Relaxed structures: SrMnAs2

In SrMnAs2 at 1.5 GPa, every Sr atom was replaced by Na, Ca or Ba. Each began in the structure of SrMnAs2, and the atoms and the lattice relaxed at 1.5 GPa within its symmetry.

NaMnAs2 (I4/mmm), at 1.5 GPa, spin-polarized, relaxed in PBEsol:
{"group": "I4/mmm", "cell": {"a": 3.712, "c": 21.917}, "sites": [["As", "4c", 0, 0.5, 0], ["As", "4e", 0, 0, 0.3194], ["Mn", "4d", 0, 0.5, 0.25], ["Na", "4e", 0, 0, 0.1144]]}

CaMnAs2 (I4/mmm), at 1.5 GPa, spin-polarized, relaxed in PBEsol:
{"group": "I4/mmm", "cell": {"a": 3.852, "c": 20.45}, "sites": [["As", "4c", 0, 0.5, 0], ["As", "4e", 0, 0, 0.323], ["Ca", "4e", 0, 0, 0.1128], ["Mn", "4d", 0, 0.5, 0.25]]}

BaMnAs2 (I4/mmm), at 1.5 GPa, spin-polarized, relaxed in PBEsol:
{"group": "I4/mmm", "cell": {"a": 3.956, "c": 23.232}, "sites": [["As", "4c", 0, 0.5, 0], ["As", "4e", 0, 0, 0.3118], ["Ba", "4e", 0, 0, 0.112], ["Mn", "4d", 0, 0.5, 0.25]]}
